Relaxed structures: Rb4HCl2Br

A uniaxial stress strained Rb4HCl2Br along [100]. Positive strain is tensile. Indices refer to the conventional cell of the ordered crystal (P2/m). The atoms and the rest of the lattice relaxed, so that the only stress is the imposed one.

Rb4HCl2Br (P2/m), relaxed in HSE06 (our DFT code):
{"group": "P2/m", "cell": {"a": 8.132, "b": 4.7, "c": 8.15, "beta": 109.39}, "sites": [["Br", "1f", 0, 0.5, 0.5], ["Cl", "1e", 0.5, 0.5, 0], ["Cl", "1g", 0.5, 0, 0.5], ["H", "1a", 0, 0, 0], ["Rb", "2m", 0.2516, 0, 0.7641], ["Rb", "2n", 0.2445, 0.5, 0.2371]]}

Rb4HCl2Br (P2/m), relaxed in PBEsol+D3(BJ) (GPAW):
{"group": "P2/m", "cell": {"a": 7.831, "b": 4.525, "c": 7.86, "beta": 109.37}, "sites": [["Br", "1f", 0, 0.5, 0.5], ["Cl", "1e", 0.5, 0.5, 0], ["Cl", "1g", 0.5, 0, 0.5], ["H", "1a", 0, 0, 0], ["Rb", "2m", 0.2501, 0, 0.7665], ["Rb", "2n", 0.242, 0.5, 0.2341]]}

Rb4HCl2Br (P2/m), relaxed in vdW-DF3-opt1 (Quantum ESPRESSO):
{"group": "P2/m", "cell": {"a": 7.936, "b": 4.585, "c": 7.963, "beta": 109.39}, "sites": [["Br", "1f", 0, 0.5, 0.5], ["Cl", "1e", 0.5, 0.5, 0], ["Cl", "1g", 0.5, 0, 0.5], ["H", "1a", 0, 0, 0], ["Rb", "2m", 0.2513, 0, 0.7653], ["Rb", "2n", 0.2433, 0.5, 0.2354]]}

Rb4HCl2Br (P2/m), relaxed in B1WC (VASP):
{"group": "P2/m", "cell": {"a": 8.014, "b": 4.631, "c": 8.035, "beta": 109.4}, "sites": [["Br", "1f", 0, 0.5, 0.5], ["Cl", "1e", 0.5, 0.5, 0], ["Cl", "1g", 0.5, 0, 0.5], ["H", "1a", 0, 0, 0], ["Rb", "2m", 0.2516, 0, 0.7642], ["Rb", "2n", 0.2445, 0.5, 0.237]]}

Rb4HCl2Br (P2/m), relaxed in rev-vdW-DF2 (CP2K):
{"group": "P2/m", "cell": {"a": 8.09, "b": 4.673, "c": 8.116, "beta": 109.41}, "sites": [["Br", "1f", 0, 0.5, 0.5], ["Cl", "1e", 0.5, 0.5, 0], ["Cl", "1g", 0.5, 0, 0.5], ["H", "1a", 0, 0, 0], ["Rb", "2m", 0.2521, 0, 0.7644], ["Rb", "2n", 0.2441, 0.5, 0.2362]]}

Rb4HCl2Br (P2/m), -1% uniaxial strain along [100], relaxed in HSE06 (our DFT code):
{"group": "P2/m", "cell": {"a": 8.05, "b": 4.712, "c": 8.178, "beta": 109.37}, "sites": [["Br", "1f", 0, 0.5, 0.5], ["Cl", "1e", 0.5, 0.5, 0], ["Cl", "1g", 0.5, 0, 0.5], ["H", "1a", 0, 0, 0], ["Rb", "2m", 0.2508, 0, 0.7646], ["Rb", "2n", 0.245, 0.5, 0.2374]]}

Rb4HCl2Br (P2/m), -1% uniaxial strain along [100], relaxed in PBEsol (our DFT code):
{"group": "P2/m", "cell": {"a": 7.912, "b": 4.631, "c": 8.044, "beta": 109.4}, "sites": [["Br", "1f", 0, 0.5, 0.5], ["Cl", "1e", 0.5, 0.5, 0], ["Cl", "1g", 0.5, 0, 0.5], ["H", "1a", 0, 0, 0], ["Rb", "2m", 0.2509, 0, 0.7647], ["Rb", "2n", 0.2449, 0.5, 0.2373]]}

Rb4HCl2Br (P2/m), -1% uniaxial strain along [100], relaxed in r2SCAN (our DFT code):
{"group": "P2/m", "cell": {"a": 8.008, "b": 4.685, "c": 8.139, "beta": 109.42}, "sites": [["Br", "1f", 0, 0.5, 0.5], ["Cl", "1e", 0.5, 0.5, 0], ["Cl", "1g", 0.5, 0, 0.5], ["H", "1a", 0, 0, 0], ["Rb", "2m", 0.2514, 0, 0.7645], ["Rb", "2n", 0.2449, 0.5, 0.2371]]}

Rb4HCl2Br (P2/m), -1% uniaxial strain along [100], relaxed in vdW-DF3-opt1 (Quantum ESPRESSO):
{"group": "P2/m", "cell": {"a": 7.856, "b": 4.598, "c": 7.999, "beta": 109.44}, "sites": [["Br", "1f", 0, 0.5, 0.5], ["Cl", "1e", 0.5, 0.5, 0], ["Cl", "1g", 0.5, 0, 0.5], ["H", "1a", 0, 0, 0], ["Rb", "2m", 0.2507, 0, 0.7656], ["Rb", "2n", 0.2436, 0.5, 0.2357]]}

Rb4HCl2Br (P2/m), -1% uniaxial strain along [100], relaxed in B1WC (VASP):
{"group": "P2/m", "cell": {"a": 7.936, "b": 4.643, "c": 8.063, "beta": 109.39}, "sites": [["Br", "1f", 0, 0.5, 0.5], ["Cl", "1e", 0.5, 0.5, 0], ["Cl", "1g", 0.5, 0, 0.5], ["H", "1a", 0, 0, 0], ["Rb", "2m", 0.2508, 0, 0.7646], ["Rb", "2n", 0.2449, 0.5, 0.2373]]}

Rb4HCl2Br (P2/m), -0.5% uniaxial strain along [100], relaxed in HSE06 (our DFT code):
{"group": "P2/m", "cell": {"a": 8.091, "b": 4.706, "c": 8.164, "beta": 109.38}, "sites": [["Br", "1f", 0, 0.5, 0.5], ["Cl", "1e", 0.5, 0.5, 0], ["Cl", "1g", 0.5, 0, 0.5], ["H", "1a", 0, 0, 0], ["Rb", "2m", 0.2512, 0, 0.7643], ["Rb", "2n", 0.2447, 0.5, 0.2372]]}

Rb4HCl2Br (P2/m), -0.5% uniaxial strain along [100], relaxed in PBEsol (our DFT code):
{"group": "P2/m", "cell": {"a": 7.952, "b": 4.624, "c": 8.029, "beta": 109.39}, "sites": [["Br", "1f", 0, 0.5, 0.5], ["Cl", "1e", 0.5, 0.5, 0], ["Cl", "1g", 0.5, 0, 0.5], ["H", "1a", 0, 0, 0], ["Rb", "2m", 0.2513, 0, 0.7645], ["Rb", "2n", 0.2447, 0.5, 0.2371]]}

Rb4HCl2Br (P2/m), -0.5% uniaxial strain along [100], relaxed in r2SCAN (our DFT code):
{"group": "P2/m", "cell": {"a": 8.049, "b": 4.679, "c": 8.123, "beta": 109.41}, "sites": [["Br", "1f", 0, 0.5, 0.5], ["Cl", "1e", 0.5, 0.5, 0], ["Cl", "1g", 0.5, 0, 0.5], ["H", "1a", 0, 0, 0], ["Rb", "2m", 0.2517, 0, 0.7644], ["Rb", "2n", 0.2447, 0.5, 0.237]]}

Rb4HCl2Br (P2/m), -0.5% uniaxial strain along [100], relaxed in vdW-DF3-opt1 (Quantum ESPRESSO):
{"group": "P2/m", "cell": {"a": 7.896, "b": 4.591, "c": 7.981, "beta": 109.41}, "sites": [["Br", "1f", 0, 0.5, 0.5], ["Cl", "1e", 0.5, 0.5, 0], ["Cl", "1g", 0.5, 0, 0.5], ["H", "1a", 0, 0, 0], ["Rb", "2m", 0.251, 0, 0.7655], ["Rb", "2n", 0.2435, 0.5, 0.2355]]}

Rb4HCl2Br (P2/m), -0.5% uniaxial strain along [100], relaxed in B1WC (VASP):
{"group": "P2/m", "cell": {"a": 7.976, "b": 4.637, "c": 8.048, "beta": 109.39}, "sites": [["Br", "1f", 0, 0.5, 0.5], ["Cl", "1e", 0.5, 0.5, 0], ["Cl", "1g", 0.5, 0, 0.5], ["H", "1a", 0, 0, 0], ["Rb", "2m", 0.2512, 0, 0.7644], ["Rb", "2n", 0.2447, 0.5, 0.2372]]}

Rb4HCl2Br (P2/m), +0.5% uniaxial strain along [100], relaxed in HSE06 (our DFT code):
{"group": "P2/m", "cell": {"a": 8.137, "b": 4.694, "c": 8.172, "beta": 109.42}, "sites": [["Br", "1e", 0.5, 0.5, 0], ["Cl", "1f", 0, 0.5, 0.5], ["Cl", "1g", 0.5, 0, 0.5], ["H", "1a", 0, 0, 0], ["Rb", "2m", 0.2362, 0, 0.748], ["Rb", "2n", 0.2369, 0.5, 0.2442]]}

Rb4HCl2Br (P2/m), +0.5% uniaxial strain along [100], relaxed in PBEsol (our DFT code):
{"group": "P2/m", "cell": {"a": 7.999, "b": 4.613, "c": 8.032, "beta": 109.41}, "sites": [["Br", "1e", 0.5, 0.5, 0], ["Cl", "1f", 0, 0.5, 0.5], ["Cl", "1g", 0.5, 0, 0.5], ["H", "1a", 0, 0, 0], ["Rb", "2m", 0.2359, 0, 0.748], ["Rb", "2n", 0.2368, 0.5, 0.2443]]}

Rb4HCl2Br (P2/m), +0.5% uniaxial strain along [100], relaxed in r2SCAN (our DFT code):
{"group": "P2/m", "cell": {"a": 8.09, "b": 4.667, "c": 8.13, "beta": 109.41}, "sites": [["Br", "1e", 0.5, 0.5, 0], ["Cl", "1f", 0, 0.5, 0.5], ["Cl", "1g", 0.5, 0, 0.5], ["H", "1a", 0, 0, 0], ["Rb", "2m", 0.2361, 0, 0.7476], ["Rb", "2n", 0.2366, 0.5, 0.2443]]}

Rb4HCl2Br (P2/m), +0.5% uniaxial strain along [100], relaxed in vdW-DF3-opt1 (Quantum ESPRESSO):
{"group": "P2/m", "cell": {"a": 7.945, "b": 4.58, "c": 7.975, "beta": 109.37}, "sites": [["Br", "1e", 0.5, 0.5, 0], ["Cl", "1f", 0, 0.5, 0.5], ["Cl", "1g", 0.5, 0, 0.5], ["H", "1a", 0, 0, 0], ["Rb", "2m", 0.2348, 0, 0.7483], ["Rb", "2n", 0.2353, 0.5, 0.2432]]}

Rb4HCl2Br (P2/m), +0.5% uniaxial strain along [100], relaxed in B1WC (VASP):
{"group": "P2/m", "cell": {"a": 8.019, "b": 4.625, "c": 8.056, "beta": 109.41}, "sites": [["Br", "1e", 0.5, 0.5, 0], ["Cl", "1f", 0, 0.5, 0.5], ["Cl", "1g", 0.5, 0, 0.5], ["H", "1a", 0, 0, 0], ["Rb", "2m", 0.2361, 0, 0.748], ["Rb", "2n", 0.2368, 0.5, 0.2442]]}

Rb4HCl2Br (P2/m), +1% uniaxial strain along [100], relaxed in HSE06 (our DFT code):
{"group": "P2/m", "cell": {"a": 8.125, "b": 4.689, "c": 8.213, "beta": 109.46}, "sites": [["Br", "1e", 0.5, 0.5, 0], ["Cl", "1f", 0, 0.5, 0.5], ["Cl", "1g", 0.5, 0, 0.5], ["H", "1a", 0, 0, 0], ["Rb", "2m", 0.2365, 0, 0.7476], ["Rb", "2n", 0.2367, 0.5, 0.244]]}

Rb4HCl2Br (P2/m), +1% uniaxial strain along [100], relaxed in PBEsol (our DFT code):
{"group": "P2/m", "cell": {"a": 7.984, "b": 4.608, "c": 8.072, "beta": 109.43}, "sites": [["Br", "1e", 0.5, 0.5, 0], ["Cl", "1f", 0, 0.5, 0.5], ["Cl", "1g", 0.5, 0, 0.5], ["H", "1a", 0, 0, 0], ["Rb", "2m", 0.2362, 0, 0.7476], ["Rb", "2n", 0.2366, 0.5, 0.2441]]}

Rb4HCl2Br (P2/m), +1% uniaxial strain along [100], relaxed in r2SCAN (our DFT code):
{"group": "P2/m", "cell": {"a": 8.074, "b": 4.662, "c": 8.17, "beta": 109.43}, "sites": [["Br", "1e", 0.5, 0.5, 0], ["Cl", "1f", 0, 0.5, 0.5], ["Cl", "1g", 0.5, 0, 0.5], ["H", "1a", 0, 0, 0], ["Rb", "2m", 0.2363, 0, 0.7472], ["Rb", "2n", 0.2365, 0.5, 0.2441]]}

Rb4HCl2Br (P2/m), +1% uniaxial strain along [100], relaxed in PBEsol+D3(BJ) (GPAW):
{"group": "P2/m", "cell": {"a": 7.822, "b": 4.514, "c": 7.91, "beta": 109.33}, "sites": [["Br", "1e", 0.5, 0.5, 0], ["Cl", "1f", 0, 0.5, 0.5], ["Cl", "1g", 0.5, 0, 0.5], ["H", "1a", 0, 0, 0], ["Rb", "2m", 0.2338, 0, 0.7493], ["Rb", "2n", 0.2338, 0.5, 0.2417]]}

Rb4HCl2Br (P2/m), +1% uniaxial strain along [100], relaxed in vdW-DF3-opt1 (Quantum ESPRESSO):
{"group": "P2/m", "cell": {"a": 7.927, "b": 4.574, "c": 8.015, "beta": 109.37}, "sites": [["Br", "1e", 0.5, 0.5, 0], ["Cl", "1f", 0, 0.5, 0.5], ["Cl", "1g", 0.5, 0, 0.5], ["H", "1a", 0, 0, 0], ["Rb", "2m", 0.235, 0, 0.748], ["Rb", "2n", 0.2351, 0.5, 0.243]]}

Rb4HCl2Br (P2/m), +1% uniaxial strain along [100], relaxed in B1WC (VASP):
{"group": "P2/m", "cell": {"a": 8.005, "b": 4.62, "c": 8.097, "beta": 109.44}, "sites": [["Br", "1e", 0.5, 0.5, 0], ["Cl", "1f", 0, 0.5, 0.5], ["Cl", "1g", 0.5, 0, 0.5], ["H", "1a", 0, 0, 0], ["Rb", "2m", 0.2364, 0, 0.7476], ["Rb", "2n", 0.2366, 0.5, 0.244]]}

Rb4HCl2Br (P2/m), +1% uniaxial strain along [100], relaxed in rev-vdW-DF2 (CP2K):
{"group": "P2/m", "cell": {"a": 8.085, "b": 4.662, "c": 8.171, "beta": 109.43}, "sites": [["Br", "1e", 0.5, 0.5, 0], ["Cl", "1f", 0, 0.5, 0.5], ["Cl", "1g", 0.5, 0, 0.5], ["H", "1a", 0, 0, 0], ["Rb", "2m", 0.236, 0, 0.7472], ["Rb", "2n", 0.2359, 0.5, 0.2437]]}

Rb4HCl2Br (P2/m), +1% uniaxial strain along [100], other dimensions held, relaxed in HSE06 (our DFT code):
{"group": "P2/m", "cell": {"a": 8.16, "b": 4.7, "c": 8.213, "beta": 109.57}, "sites": [["Br", "1e", 0.5, 0.5, 0], ["Cl", "1f", 0, 0.5, 0.5], ["Cl", "1g", 0.5, 0, 0.5], ["H", "1a", 0, 0, 0], ["Rb", "2m", 0.2367, 0, 0.7474], ["Rb", "2n", 0.2368, 0.5, 0.2441]]}

Rb4HCl2Br (P2/m), +1% uniaxial strain along [100], other dimensions held, relaxed in PBEsol (our DFT code):
{"group": "P2/m", "cell": {"a": 8.023, "b": 4.619, "c": 8.072, "beta": 109.57}, "sites": [["Br", "1e", 0.5, 0.5, 0], ["Cl", "1f", 0, 0.5, 0.5], ["Cl", "1g", 0.5, 0, 0.5], ["H", "1a", 0, 0, 0], ["Rb", "2m", 0.2365, 0, 0.7473], ["Rb", "2n", 0.2368, 0.5, 0.2442]]}

Rb4HCl2Br (P2/m), +1% uniaxial strain along [100], other dimensions held, relaxed in r2SCAN (our DFT code):
{"group": "P2/m", "cell": {"a": 8.116, "b": 4.673, "c": 8.17, "beta": 109.59}, "sites": [["Br", "1e", 0.5, 0.5, 0], ["Cl", "1f", 0, 0.5, 0.5], ["Cl", "1g", 0.5, 0, 0.5], ["H", "1a", 0, 0, 0], ["Rb", "2m", 0.2367, 0, 0.7469], ["Rb", "2n", 0.2367, 0.5, 0.2442]]}

Rb4HCl2Br (P2/m), +1% uniaxial strain along [100], other dimensions held, relaxed in vdW-DF3-opt1 (Quantum ESPRESSO):
{"group": "P2/m", "cell": {"a": 7.97, "b": 4.585, "c": 8.015, "beta": 109.56}, "sites": [["Br", "1e", 0.5, 0.5, 0], ["Cl", "1f", 0, 0.5, 0.5], ["Cl", "1g", 0.5, 0, 0.5], ["H", "1a", 0, 0, 0], ["Rb", "2m", 0.2354, 0, 0.7478], ["Rb", "2n", 0.2352, 0.5, 0.243]]}

Rb4HCl2Br (P2/m), +1% uniaxial strain along [100], other dimensions held, relaxed in B1WC (VASP):
{"group": "P2/m", "cell": {"a": 8.046, "b": 4.628, "c": 8.097, "beta": 109.56}, "sites": [["Br", "1e", 0.5, 0.5, 0], ["Cl", "1f", 0, 0.5, 0.5], ["Cl", "1g", 0.5, 0, 0.5], ["H", "1a", 0, 0, 0], ["Rb", "2m", 0.2367, 0, 0.7473], ["Rb", "2n", 0.2368, 0.5, 0.2441]]}
